Relaxed structures: In2GaN3

One point defect at a time was put into In2GaN3: N vacancy (site 5 of 6); In-on-Ga antisite (site 2 of 2); In vacancy (site 1 of 4). The perfect cell has 36 atoms. Its lattice was held, and the atoms relaxed.

In2GaN3 (P3m1), relaxed in PBEsol (VASP):
{"group": "P3m1", "cell": {"a": 3.417, "c": 16.744}, "sites": [["Ga", "1a", 0, 0, 0.8228], ["Ga", "1c", "2/3", "1/3", 0.6733], ["In", "1a", 0, 0, 0.1617], ["In", "1a", 0, 0, 0.5121], ["In", "1c", "2/3", "1/3", 0.3368], ["In", "1c", "2/3", "1/3", 0.9865], ["N", "1a", 0, 0, 0.0334], ["N", "1a", 0, 0, 0.3837], ["N", "1a", 0, 0, 0.7067], ["N", "1c", "2/3", "1/3", 0.2086], ["N", "1c", "2/3", "1/3", 0.558], ["N", "1c", "2/3", "1/3", 0.8565]]}

A neutral N vacancy (site 5 of 6) in In2GaN3 (P3m1), 36-atom cell, relaxed in PBEsol (VASP):
{"group": "P31m", "cell": {"a": 5.918, "c": 16.744}, "sites": [["Ga", "1a", 0, 0, 0.178], ["Ga", "2b", "1/3", "2/3", 0.1756], ["Ga", "3c", 0, 0.3339, 0.3265], ["In", "1a", 0, 0, 0.4875], ["In", "1a", 0, 0, 0.8365], ["In", "2b", "1/3", "2/3", 0.4881], ["In", "2b", "1/3", "2/3", 0.8401], ["In", "3c", 0, 0.3107, 0.0126], ["In", "3c", 0, 0.333, 0.6631], ["N", "1a", 0, 0, 0.2937], ["N", "1a", 0, 0, 0.6164], ["N", "2b", "1/3", "2/3", 0.2919], ["N", "2b", "1/3", "2/3", 0.617], ["N", "2b", "1/3", "2/3", 0.9688], ["N", "3c", 0, 0.3316, 0.1426], ["N", "3c", 0, 0.3339, 0.4417], ["N", "3c", 0, 0.3339, 0.7931]]}

A neutral In-on-Ga antisite (site 2 of 2) in In2GaN3 (P3m1), 36-atom cell, relaxed in PBEsol (VASP):
{"group": "P31m", "cell": {"a": 5.918, "c": 16.744}, "sites": [["Ga", "2b", "1/3", "2/3", 0.3265], ["Ga", "3c", 0, 0.6586, 0.1749], ["In", "1a", 0, 0, 0.0153], ["In", "1a", 0, 0, 0.3234], ["In", "1a", 0, 0, 0.6623], ["In", "2b", "1/3", "2/3", 0.011], ["In", "2b", "1/3", "2/3", 0.6654], ["In", "3c", 0, 0.6625, 0.4903], ["In", "3c", 0, 0.6688, 0.8384], ["N", "1a", 0, 0, 0.146], ["N", "1a", 0, 0, 0.4504], ["N", "1a", 0, 0, 0.7905], ["N", "2b", "1/3", "2/3", 0.14], ["N", "2b", "1/3", "2/3", 0.4421], ["N", "2b", "1/3", "2/3", 0.7932], ["N", "3c", 0, 0.6404, 0.2904], ["N", "3c", 0, 0.6641, 0.6183], ["N", "3c", 0, 0.6695, 0.9663]]}

A neutral In vacancy (site 1 of 4) in In2GaN3 (P3m1), 36-atom cell, spin-polarized, relaxed in PBEsol (VASP):
{"group": "P31m", "cell": {"a": 5.918, "c": 16.744}, "sites": [["Ga", "1a", 0, 0, 0.3254], ["Ga", "2b", "1/3", "2/3", 0.3263], ["Ga", "3c", 0, 0.6667, 0.1766], ["In", "1a", 0, 0, 0.6622], ["In", "2b", "1/3", "2/3", 0.0157], ["In", "2b", "1/3", "2/3", 0.6629], ["In", "3c", 0, 0.6671, 0.4872], ["In", "3c", 0, 0.6688, 0.8387], ["N", "1a", 0, 0, 0.1556], ["N", "1a", 0, 0, 0.4412], ["N", "1a", 0, 0, 0.7899], ["N", "2b", "1/3", "2/3", 0.1446], ["N", "2b", "1/3", "2/3", 0.4417], ["N", "2b", "1/3", "2/3", 0.7905], ["N", "3c", 0, 0.6508, 0.9645], ["N", "3c", 0, 0.6651, 0.2938], ["N", "3c", 0, 0.6663, 0.6155]]}
